Relaxed structures: RhPtNiAl3

In RhPtNiAl3, one Al atom in 12 (next to 5 Al, 4 Ni and 4 Pt) was replaced by Fe, Zn or Pb. All runs used one cell of 24 atoms, in which the atoms and the lattice relaxed.

Fe substituting for Al (next to 5 Al, 4 Ni and 4 Pt) in RhPtNiAl3 (P4mm), 1 in 12, spin-polarized, relaxed in PBEsol:
{"group": "I4mm", "cell": {"a": 5.81, "c": 18.518}, "sites": [["Al", "2a", 0, 0, 0.1619], ["Al", "2a", 0, 0, 0.4943], ["Al", "2a", 0, 0, 0.6623], ["Al", "2a", 0, 0, 0.8427], ["Al", "2a", 0, 0, 0.9952], ["Al", "4b", 0, 0.5, 0.1615], ["Al", "4b", 0, 0.5, 0.3425], ["Al", "4b", 0, 0.5, 0.4956], ["Fe", "2a", 0, 0, 0.3456], ["Ni", "8c", 0.2499, 0.2499, 0.9194], ["Pt", "8c", 0.2494, 0.2494, 0.251], ["Rh", "8c", 0.2499, 0.2499, 0.5794]]}

Fe substituting for Al (next to 5 Al, 4 Ni and 4 Pt) in RhPtNiAl3 (P4mm), 1 in 12, spin-polarized, relaxed in r2SCAN:
{"group": "I4mm", "cell": {"a": 5.839, "c": 18.468}, "sites": [["Al", "2a", 0, 0, 0.1622], ["Al", "2a", 0, 0, 0.4946], ["Al", "2a", 0, 0, 0.662], ["Al", "2a", 0, 0, 0.8427], ["Al", "2a", 0, 0, 0.9953], ["Al", "4b", 0, 0.5, 0.1616], ["Al", "4b", 0, 0.5, 0.3425], ["Al", "4b", 0, 0.5, 0.4955], ["Fe", "2a", 0, 0, 0.3446], ["Ni", "8c", 0.2498, 0.2498, 0.9195], ["Pt", "8c", 0.2499, 0.2499, 0.7506], ["Rh", "8c", 0.25, 0.25, 0.0797]]}

Zn substituting for Al (next to 5 Al, 4 Ni and 4 Pt) in RhPtNiAl3 (P4mm), 1 in 12, relaxed in PBEsol:
{"group": "I4mm", "cell": {"a": 5.828, "c": 18.446}, "sites": [["Al", "2a", 0, 0, 0.1615], ["Al", "2a", 0, 0, 0.4938], ["Al", "2a", 0, 0, 0.6625], ["Al", "2a", 0, 0, 0.8421], ["Al", "2a", 0, 0, 0.996], ["Al", "4b", 0, 0.5, 0.1614], ["Al", "4b", 0, 0.5, 0.3427], ["Al", "4b", 0, 0.5, 0.4951], ["Ni", "8c", 0.2451, 0.2451, 0.9199], ["Pt", "8c", 0.2499, 0.2499, 0.7505], ["Rh", "8c", 0.2494, 0.2494, 0.5795], ["Zn", "2a", 0, 0, 0.3459]]}

Zn substituting for Al (next to 5 Al, 4 Ni and 4 Pt) in RhPtNiAl3 (P4mm), 1 in 12, relaxed in r2SCAN:
{"group": "I4mm", "cell": {"a": 5.844, "c": 18.442}, "sites": [["Al", "2a", 0, 0, 0.1616], ["Al", "2a", 0, 0, 0.494], ["Al", "2a", 0, 0, 0.6625], ["Al", "2a", 0, 0, 0.8421], ["Al", "2a", 0, 0, 0.9958], ["Al", "4b", 0, 0.5, 0.1615], ["Al", "4b", 0, 0.5, 0.3426], ["Al", "4b", 0, 0.5, 0.495], ["Ni", "8c", 0.2451, 0.2451, 0.92], ["Pt", "8c", 0.2497, 0.2497, 0.7504], ["Rh", "8c", 0.2495, 0.2495, 0.5796], ["Zn", "2a", 0, 0, 0.346]]}

Pb substituting for Al (next to 5 Al, 4 Ni and 4 Pt) in RhPtNiAl3 (P4mm), 1 in 12, relaxed in PBEsol:
{"group": "I4mm", "cell": {"a": 5.911, "c": 18.602}, "sites": [["Al", "2a", 0, 0, 0.161], ["Al", "2a", 0, 0, 0.5005], ["Al", "2a", 0, 0, 0.6599], ["Al", "2a", 0, 0, 0.8404], ["Al", "2a", 0, 0, 0], ["Al", "4b", 0, 0.5, 0.1602], ["Al", "4b", 0, 0.5, 0.3419], ["Al", "4b", 0, 0.5, 0.4961], ["Ni", "8c", 0.2343, 0.2343, 0.9243], ["Pb", "2a", 0, 0, 0.3474], ["Pt", "8c", 0.2448, 0.2448, 0.7446], ["Rh", "8c", 0.25, 0.25, 0.5797]]}

Pb substituting for Al (next to 5 Al, 4 Ni and 4 Pt) in RhPtNiAl3 (P4mm), 1 in 12, relaxed in r2SCAN:
{"group": "I4mm", "cell": {"a": 5.924, "c": 18.621}, "sites": [["Al", "2a", 0, 0, 0.1608], ["Al", "2a", 0, 0, 0.5009], ["Al", "2a", 0, 0, 0.6601], ["Al", "2a", 0, 0, 0.8406], ["Al", "2a", 0, 0, 0.9996], ["Al", "4b", 0, 0.5, 0.1602], ["Al", "4b", 0, 0.5, 0.3419], ["Al", "4b", 0, 0.5, 0.496], ["Ni", "8c", 0.2349, 0.2349, 0.9243], ["Pb", "2a", 0, 0, 0.3475], ["Pt", "8c", 0.2449, 0.2449, 0.7446], ["Rh", "8c", 0.25, 0.25, 0.0797]]}
